Relaxed structures: CsZnInP2

Films of CsZnInP2 were cut with (010), (100) or (110) faces. Each has the bulk's composition, and bare surfaces. Indices refer to the conventional cell of the ordered crystal (C2/m). The in-plane lattice was held at the bulk's, and all atoms relaxed.

CsZnInP2 (C2/m), relaxed in PBEsol:
{"group": "C2/m", "cell": {"a": 13.414, "b": 4.166, "c": 9.948, "beta": 98.56}, "sites": [["Cs", "4i", 0.1581, 0, 0.1608], ["In", "4i", 0.0445, 0.5, 0.6772], ["P", "4i", 0.1248, 0, 0.7941], ["P", "4i", 0.1367, 0.5, 0.4452], ["Zn", "4i", 0.1784, 0, 0.5689]]}

CsZnInP2 (C2/m), relaxed in r2SCAN:
{"group": "C2/m", "cell": {"a": 13.566, "b": 4.196, "c": 10.116, "beta": 98.5}, "sites": [["Cs", "4i", 0.1566, 0, 0.1566], ["In", "4i", 0.0445, 0.5, 0.6741], ["P", "4i", 0.1236, 0, 0.7881], ["P", "4i", 0.1358, 0.5, 0.4455], ["Zn", "4i", 0.1793, 0, 0.5666]]}

CsZnInP2 (C2/m), relaxed in r2SCAN+D3(BJ)-ATM:
{"group": "C2/m", "cell": {"a": 13.485, "b": 4.175, "c": 10.048, "beta": 98.44}, "sites": [["Cs", "4i", 0.1559, 0, 0.1558], ["In", "4i", 0.0447, 0.5, 0.6753], ["P", "4i", 0.1242, 0, 0.7902], ["P", "4i", 0.1357, 0.5, 0.445], ["Zn", "4i", 0.1795, 0, 0.5671]]}

The (010) surface of CsZnInP2 (C2/m), 8.3 Å film, relaxed in HSE06:
40
Lattice="10.1202 0.0017 0 -2.018 13.4552 0 0 0 19.2501" pbc="T T F"
Cs 7.627 4.802 6.032
Cs 0.475 8.655 6.032
P 4.43 1.854 6.276
P 3.672 11.602 6.276
P 1.352 5.016 6.51
P 6.75 8.441 6.51
In 6.567 0.435 6.744
Zn 3.414 4.047 6.709
Zn 4.689 9.41 6.709
In 1.535 13.022 6.744
P 7.717 1.7 8.502
In 2.327 6.096 8.537
In 5.775 7.361 8.537
P 0.385 11.757 8.502
Cs 1.109 2.036 8.618
Zn 5.351 2.489 8.596
P 4.874 4.929 8.575
P 3.228 8.527 8.575
Zn 2.751 10.968 8.596
Cs 6.993 11.421 8.618
Cs 8.002 4.694 10.632
Cs 0.1 8.763 10.632
In 6.784 0.634 10.713
P 4.237 1.8 10.675
Zn 3.76 4.24 10.654
P 1.394 5.029 10.748
P 6.708 8.428 10.748
Zn 4.342 9.216 10.654
P 3.865 11.657 10.675
In 1.318 12.823 10.713
Zn 5.698 2.682 12.541
In 2.544 6.294 12.506
In 5.558 7.163 12.506
Zn 2.405 10.775 12.541
P 7.759 1.714 12.74
P 0.343 11.743 12.74
P 4.681 4.875 12.974
P 3.421 8.582 12.974
Cs 1.484 1.927 13.218
Cs 6.618 11.53 13.218

The (010) surface of CsZnInP2 (C2/m), 8.3 Å film, relaxed in PBEsol:
40
Lattice="9.9481 -0.0039 0 -1.9911 13.2657 0 0 0 19.2501" pbc="T T F"
Cs 7.464 4.682 6.11
Cs 0.493 8.58 6.11
P 4.35 1.871 6.331
P 3.607 11.391 6.331
P 1.28 4.926 6.522
P 6.677 8.336 6.522
In 6.488 0.432 6.729
In 1.469 12.83 6.729
Zn 3.343 4.016 6.752
Zn 4.614 9.246 6.752
P 7.62 1.7 8.512
In 2.248 6.012 8.549
In 5.709 7.25 8.549
P 0.337 11.562 8.512
Cs 1.136 1.992 8.64
Zn 5.271 2.423 8.607
P 4.796 4.837 8.585
P 3.161 8.425 8.585
Zn 2.686 10.839 8.607
Cs 6.821 11.27 8.64
Zn 3.682 4.206 10.643
Cs 7.817 4.637 10.61
Cs 0.14 8.625 10.61
Zn 4.275 9.056 10.643
In 6.704 0.617 10.701
P 4.157 1.792 10.665
P 1.332 4.929 10.738
P 6.625 8.333 10.738
P 3.8 11.469 10.665
In 1.253 12.645 10.701
Zn 5.609 2.613 12.498
In 2.465 6.197 12.521
In 5.492 7.065 12.521
Zn 2.348 10.649 12.498
P 7.672 1.703 12.728
P 0.285 11.559 12.728
P 4.603 4.758 12.919
P 3.354 8.503 12.919
Cs 1.489 1.947 13.14
Cs 6.468 11.314 13.14

The (010) surface of CsZnInP2 (C2/m), 8.3 Å film, relaxed in r2SCAN:
40
Lattice="10.116 0.0059 0 -2.0116 13.4152 0 0 0 19.2501" pbc="T T F"
Cs 7.595 4.741 6.032
Cs 0.51 8.68 6.032
P 4.418 1.873 6.311
P 3.686 11.548 6.311
P 1.366 4.982 6.5
P 6.739 8.439 6.5
In 6.57 0.446 6.726
Zn 3.417 4.038 6.749
Zn 4.687 9.383 6.749
In 1.534 12.975 6.726
P 7.699 1.711 8.514
In 2.323 6.089 8.524
In 5.782 7.332 8.524
P 0.405 11.71 8.514
Cs 1.115 2 8.631
Zn 5.351 2.471 8.606
P 4.877 4.901 8.583
P 3.227 8.521 8.583
Zn 2.753 10.95 8.606
Cs 6.989 11.421 8.631
Zn 3.759 4.242 10.644
Cs 7.995 4.713 10.619
Cs 0.11 8.708 10.619
Zn 4.345 9.179 10.644
In 6.788 0.625 10.726
P 4.233 1.813 10.668
P 1.411 5.002 10.736
P 6.693 8.419 10.736
P 3.871 11.608 10.668
In 1.317 12.797 10.726
Zn 5.693 2.676 12.501
In 2.54 6.267 12.524
In 5.564 7.154 12.524
Zn 2.412 10.745 12.501
P 7.744 1.731 12.75
P 0.36 11.69 12.75
P 4.692 4.84 12.939
P 3.413 8.581 12.939
Cs 1.515 1.972 13.218
Cs 6.589 11.449 13.218

The (010) surface of CsZnInP2 (C2/m), 8.3 Å film, relaxed in r2SCAN+D3(BJ)-ATM:
40
Lattice="10.0484 0.01 0 -1.9926 13.3361 0 0 0 19.2501" pbc="T T F"
Cs 7.555 4.706 6.041
Cs 0.5 8.64 6.041
P 4.392 1.872 6.306
P 3.664 11.474 6.306
P 1.333 4.952 6.516
P 6.723 8.394 6.516
In 6.539 0.441 6.721
In 1.517 12.905 6.721
Zn 3.387 4.02 6.756
Zn 4.669 9.326 6.756
P 7.662 1.706 8.507
In 2.296 6.055 8.534
In 5.76 7.291 8.534
P 0.394 11.64 8.507
Zn 5.32 2.458 8.601
P 4.845 4.875 8.592
P 3.21 8.471 8.592
Zn 2.736 10.888 8.601
Cs 1.108 1.984 8.653
Cs 6.947 11.362 8.653
Zn 3.733 4.22 10.649
Cs 7.944 4.694 10.597
Cs 0.112 8.652 10.597
Zn 4.323 9.126 10.649
In 6.757 0.623 10.716
P 4.207 1.803 10.659
P 1.39 4.972 10.743
P 6.666 8.374 10.743
P 3.849 11.543 10.659
In 1.299 12.723 10.716
Zn 5.665 2.658 12.494
In 2.513 6.237 12.529
In 5.542 7.109 12.529
Zn 2.391 10.688 12.494
P 7.72 1.726 12.734
P 0.336 11.621 12.734
P 4.66 4.806 12.944
P 3.396 8.54 12.944
Cs 1.497 1.972 13.209
Cs 6.559 11.374 13.209

The (100) surface of CsZnInP2 (C2/m), 13.3 Å film, relaxed in HSE06:
20
Lattice="4.2089 0 0 0 10.1202 0 0 0 25.0876" pbc="T T F"
In 2.104 6.485 6.795
P 2.104 4.063 7.494
P 0 7.646 7.464
Cs 0 1.229 7.709
Zn 0 5.108 8.35
Zn 2.104 3.867 10.034
Cs 2.104 7.846 10.538
P 2.104 1.446 10.719
P 0 4.939 10.828
In 0 2.42 11.793
In 0 5.68 13.295
P 0 3.161 14.26
P 2.104 6.654 14.369
Cs 2.104 0.254 14.55
Zn 2.104 4.233 15.054
Zn 0 2.992 16.738
Cs 0 6.871 17.378
P 0 0.454 17.623
P 2.104 4.037 17.594
In 2.104 1.615 18.292

The (100) surface of CsZnInP2 (C2/m), 13.3 Å film, relaxed in PBEsol:
20
Lattice="4.1662 0 0 0 9.9481 0 0 0 25.0876" pbc="T T F"
In 2.083 6.374 6.847
P 2.083 3.954 7.558
P 0 7.519 7.605
Cs 0 1.204 7.793
Zn 0 5.031 8.402
Zn 2.083 3.797 10.055
Cs 2.083 7.679 10.567
P 2.083 1.387 10.686
P 0 4.861 10.843
In 0 2.353 11.79
In 0 5.609 13.298
P 0 3.101 14.245
P 2.083 6.576 14.402
Cs 2.083 0.283 14.521
Zn 2.083 4.165 15.033
Zn 0 2.932 16.686
Cs 0 6.758 17.295
P 0 0.443 17.482
P 2.083 4.008 17.529
In 2.083 1.589 18.241

The (100) surface of CsZnInP2 (C2/m), 13.3 Å film, relaxed in r2SCAN:
20
Lattice="4.1959 0 0 0 10.116 0 0 0 25.0876" pbc="T T F"
In 2.098 6.48 6.817
P 2.098 4.057 7.521
P 0 7.637 7.523
Cs 0 1.217 7.701
Zn 0 5.106 8.368
Zn 2.098 3.864 10.039
Cs 2.098 7.852 10.565
P 2.098 1.449 10.701
P 0 4.932 10.824
In 0 2.415 11.796
In 0 5.681 13.292
P 0 3.165 14.264
P 2.098 6.647 14.386
Cs 2.098 0.245 14.523
Zn 2.098 4.233 15.048
Zn 0 2.991 16.72
Cs 0 6.88 17.387
P 0 0.46 17.564
P 2.098 4.039 17.566
In 2.098 1.617 18.271

The (100) surface of CsZnInP2 (C2/m), 13.3 Å film, relaxed in r2SCAN+D3(BJ)-ATM:
20
Lattice="4.1752 0 0 0 10.0484 0 0 0 25.0876" pbc="T T F"
In 2.088 6.437 6.836
P 2.088 4.015 7.534
P 0 7.591 7.558
Cs 0 1.191 7.714
Zn 0 5.065 8.386
Zn 2.088 3.833 10.048
Cs 2.088 7.807 10.585
P 2.088 1.421 10.703
P 0 4.901 10.832
In 0 2.389 11.798
In 0 5.653 13.29
P 0 3.142 14.255
P 2.088 6.621 14.384
Cs 2.088 0.236 14.503
Zn 2.088 4.209 15.04
Zn 0 2.978 16.702
Cs 0 6.851 17.374
P 0 0.452 17.53
P 2.088 4.028 17.554
In 2.088 1.606 18.251

The (110) surface of CsZnInP2 (C2/m), 11.9 Å film, relaxed in HSE06:
30
Lattice="10.1202 0.0016 0 -1.009 7.0491 0 0 0 23.935" pbc="T T F"
Cs 1.89 2.557 6.123
P 8.779 1.707 7.096
Zn 6.645 2.473 7.275
P 5.666 4.696 7.743
In 3.515 5.966 8.15
P 4.764 1.362 8.257
In 6.788 6.912 8.402
P 1.883 4.36 9.095
Zn 4.247 3.463 9.409
Cs 1.448 0.871 9.932
Cs 8.545 3.767 10.111
Zn 5.656 1.097 10.627
P 7.961 0.287 10.943
In 2.445 4.617 11.598
P 4.947 3.321 11.725
P 3.155 6.98 12.21
In 5.656 5.685 12.337
P 1.149 2.965 12.992
Zn 3.454 2.155 13.308
Cs -0.444 6.534 13.824
Cs 7.662 2.381 14.003
Zn 3.855 6.838 14.526
P 6.219 5.942 14.84
In 1.314 3.39 15.533
P 4.346 1.89 15.678
In 4.586 4.335 15.785
P 2.436 5.605 16.192
Zn 2.466 0.779 16.66
P 0.332 1.546 16.839
Cs 7.221 0.696 17.812

The (110) surface of CsZnInP2 (C2/m), 11.9 Å film, relaxed in PBEsol:
30
Lattice="9.9481 -0.0037 0 -0.9955 6.9523 0 0 0 23.935" pbc="T T F"
Cs 2.023 2.512 6.209
P 8.756 1.703 7.184
Zn 6.638 2.443 7.351
P 5.617 4.587 7.824
In 3.461 5.893 8.158
P 4.755 1.381 8.313
In 6.724 6.816 8.46
P 1.82 4.287 9.094
Zn 4.159 3.433 9.459
Cs 1.459 0.867 9.942
Cs 8.406 3.723 10.192
Zn 5.608 1.072 10.637
P 7.892 0.303 10.992
In 2.38 4.565 11.591
P 4.866 3.231 11.74
P 3.092 6.924 12.195
In 5.578 5.59 12.344
P 1.062 2.9 12.943
Zn 3.346 2.13 13.298
Cs -0.447 6.431 13.743
Cs 7.495 2.336 13.993
Zn 3.8 6.722 14.476
P 6.138 5.868 14.841
In 1.235 3.339 15.475
P 4.199 1.822 15.622
In 4.497 4.261 15.777
P 2.341 5.567 16.111
Zn 2.316 0.759 16.584
P 0.198 1.499 16.751
Cs 6.931 0.691 17.726

The (110) surface of CsZnInP2 (C2/m), 11.9 Å film, relaxed in r2SCAN:
30
Lattice="10.116 0.0056 0 -1.0058 7.028 0 0 0 23.935" pbc="T T F"
Cs 1.963 2.515 6.127
P 8.783 1.725 7.112
Zn 6.659 2.462 7.33
P 5.689 4.668 7.765
In 3.527 5.949 8.124
P 4.796 1.364 8.314
In 6.806 6.898 8.416
P 1.89 4.346 9.081
Zn 4.24 3.469 9.414
Cs 1.448 0.862 9.92
Cs 8.551 3.776 10.156
Zn 5.665 1.083 10.654
P 7.963 0.295 10.964
In 2.439 4.618 11.587
P 4.945 3.303 11.71
P 3.158 6.971 12.225
In 5.664 5.657 12.348
P 1.145 2.951 12.972
Zn 3.443 2.164 13.281
Cs -0.449 6.498 13.779
Cs 7.66 2.384 14.015
Zn 3.862 6.805 14.521
P 6.212 5.928 14.854
In 1.297 3.376 15.519
P 4.312 1.882 15.621
In 4.576 4.325 15.811
P 2.413 5.606 16.17
Zn 2.449 0.784 16.605
P 0.325 1.521 16.823
Cs 7.146 0.731 17.808

The (110) surface of CsZnInP2 (C2/m), 11.9 Å film, relaxed in r2SCAN+D3(BJ)-ATM:
30
Lattice="10.0484 0.0095 0 -0.9963 6.9872 0 0 0 23.935" pbc="T T F"
Cs 1.995 2.503 6.136
P 8.769 1.732 7.144
Zn 6.646 2.469 7.347
P 5.666 4.65 7.784
In 3.5 5.918 8.139
P 4.783 1.364 8.324
In 6.781 6.87 8.436
P 1.864 4.318 9.085
Zn 4.213 3.45 9.427
Cs 1.433 0.852 9.915
Cs 8.501 3.768 10.191
Zn 5.64 1.085 10.663
P 7.933 0.305 10.979
In 2.417 4.588 11.584
P 4.918 3.284 11.717
P 3.134 6.934 12.218
In 5.636 5.631 12.351
P 1.116 2.926 12.956
Zn 3.408 2.146 13.272
Cs -0.449 6.45 13.744
Cs 7.615 2.379 14.02
Zn 3.839 6.768 14.508
P 6.188 5.9 14.85
In 1.271 3.348 15.499
P 4.265 1.867 15.611
In 4.552 4.3 15.796
P 2.386 5.568 16.151
Zn 2.402 0.763 16.588
P 0.28 1.499 16.791
Cs 7.053 0.729 17.799
